Crystal record: Mg4SnGeO4Se4 (Cm)

Mg4SnGeO4Se4 was derived from Mg2GeO2S2 (Cm; itself made from Mg2SiO4 by substitution) by replacing S by Se, then replacing 50% of the Ge by Sn in an ordered pattern.

How was it computed?
We optimised the atoms and lattice with plane-wave PBEsol in VASP, keeping the symmetry. We then ran the hybrid PBE0@PBE (GPAW) on the result. For comparison we relaxed it with the machine-learned potential SevenNet-l3i5.

Computing times, on virtual CPUs of a shared server
Method | k-points | One run
PBEsol (VASP) | 4×4×5 | not given
r2SCAN (VASP) | 4×4×5 | not given
PBE0@PBE (GPAW) | 2×2×3 | 3.5 min on 4 CPUs
SevenNet-l3i5 | n/a | under 1 s on 1 CPU
One run is the wall time to compute the 14-atom cell from scratch, at fixed geometry with those k-points, plus any analysis of its bands, orbitals and charges, which differs between methods.

Where are the atoms?
The crystal is monoclinic (Cm). Its primitive cell in fractional coordinates:
a, b, c = 7.102, 7.102, 5.819 Å; α, β, γ = 91.22°, 91.22°, 80.1°
O 0.7648 0.7648 0.2315
O 0.4973 0.2101 0.3603
O 0.2101 0.4973 0.3603
O 0.8653 0.8653 0.694
Mg 0.6548 0.9755 0.4471
Mg 0.4572 0.4572 0.5426
Mg 0.0453 0.0453 0.7948
Mg 0.9755 0.6548 0.4471
Se 0.2856 0.2856 0.8398
Se 0.0512 0.0512 0.274
Se 0.4004 0.8125 0.6883
Se 0.8125 0.4004 0.6883
Sn 0.7136 0.7136 0.9053
Ge 0.2665 0.2665 0.2267

What is known of its stability?
At 0 K, SevenNet-l3i5 finds it unstable against strain.

What does the calculation predict?
Band gap (eV): PBEsol gives 0.44, PBE0@PBE gives 2.10
Formation energy (eV/atom): PBEsol gives −1.446, SevenNet-l3i5 gives −1.404
Volume per atom (Å³): PBEsol gives 20.64, SevenNet-l3i5 gives 21.72
Harmonic-mean electron mass (m_e): PBEsol gives 0.282

In PBEsol the gap is nearly direct; the valence edge is mainly Se p.